Relaxed structures: GaAl2N3

One point defect at a time was put into GaAl2N3: N vacancy (site 3 of 6); N vacancy (site 6 of 6). The perfect cell has 24 atoms. Its lattice was held, and the atoms relaxed.

A neutral N vacancy (site 3 of 6) in GaAl2N3 (Cm), 24-atom cell, relaxed in PBE (VASP):
23
Lattice="0.0014 -3.157 -5.103 -0.0014 -3.157 5.103 -8.1995 1.5785 0.0024" pbc="T T T"
N -3.64 -3.147 -3.093
N -6.371 -1.579 -3.112
Al -7.299 -3.152 -2.545
Al -1.802 -3.158 -2.544
Al -4.56 -1.575 -2.519
N -7.326 -3.171 -0.638
N -1.761 -3.161 -0.628
N -4.553 -1.579 -0.615
N -7.343 0.001 -0.639
Ga -6.297 -4.75 -0.017
Al -0.913 -4.741 0.008
Ga -3.665 -3.254 -0.028
Ga -6.402 -1.581 0.001
Al -0.929 -1.572 0.01
Ga -3.683 0.104 -0.026
N -0.914 -4.733 1.929
N -0.912 -1.577 1.928
N -3.643 -3.159 2.014
N -6.382 -1.579 2.002
Al -4.552 -1.575 2.459
Al -7.303 -3.164 2.558
Al -1.806 -3.152 2.557
N -1.781 -3.15 4.474
